CsMg3ZnSbAs2 (Pmm2)

This crystal was modelled from CsMg3ZnPAs2 (Pmm2) by replacing P by Sb.

The geometry is from HSE06 (VASP, 520 eV cutoff) under symmetry constraints. Single-point runs followed with TPSS (VASP). Values from r2SCAN (VASP) and the machine-learned potential PET-OMat-S follow a separate relaxation.

Computing times, on virtual CPUs of a shared Intel Xeon server
Method | k-points | One run
HSE06 (VASP) | 4×4×2 | 5.9 min on 16 CPUs
r2SCAN (VASP) | 8×8×3 | 3.9 min on 4 CPUs
TPSS (VASP) | 8×8×3 | 17 min on 2 CPUs
TASK (VASP) | 8×8×3 | 5.5 min on 2 CPUs
sX-LDA (VASP) | 5×4×2 | 7.5 min on 16 CPUs
PET-OMat-S | n/a | under 1 s on 1 CPU
One run is the wall time to compute the 8-atom cell from scratch, at fixed geometry with those k-points, plus any analysis of its bands, orbitals and charges, which differs between methods. Semilocal runs correct the energies, forces and stresses of HSE06 (VASP) for a coarse k-mesh, and a single run's time leaves them out.

Spin-orbit coupling is left out of the properties listed below, though the crystal holds Sb. The HSE06 k-mesh is coarse, which can put its gap about 0.05 eV off.

data_CsMg3ZnSbAs2
_symmetry_space_group_name_H-M 'Pmm2'
_symmetry_Int_Tables_number 25
_cell_length_a 4.435
_cell_length_b 4.527
_cell_length_c 11.128
_cell_angle_alpha 90
_cell_angle_beta 90
_cell_angle_gamma 90
loop_
_atom_site_label
_atom_site_fract_x
_atom_site_fract_y
_atom_site_fract_z
Mg1 0 0.5 0.335
Mg2 0.5 0 0.3322
Mg3 0.5 0 0.6645
Sb1 0 0 0.5017
Zn1 0 0.5 0.6666
As1 0.5 0.5 0.2117
As2 0.5 0.5 0.7832
Cs1 0 0 0.9985

At 0 K, PET-OMat-S finds no imaginary vibration in a supercell of 64 atoms.

Property | Method and value
Band gap (eV) | HSE06 gives 1.35, r2SCAN gives 1.09, TPSS gives 0.80
Formation energy (eV/atom) | HSE06 gives −0.611, r2SCAN gives −0.643, PET-OMat-S gives −0.498
Volume per atom (Å³) | HSE06 gives 27.93, r2SCAN gives 27.75, PET-OMat-S gives 28.61
Bulk modulus (GPa) | PET-OMat-S gives 25
Harmonic-mean electron mass (m_e) | HSE06 gives 0.183, r2SCAN gives 0.190, TPSS gives 0.162
Harmonic-mean hole mass (m_e) | HSE06 gives 0.35, r2SCAN gives 0.36, TPSS gives 0.32

In HSE06 the gap is direct; the valence edge is mainly Sb p and As p. TASK in the program VASP disagrees on the band gap, giving 1.78 eV.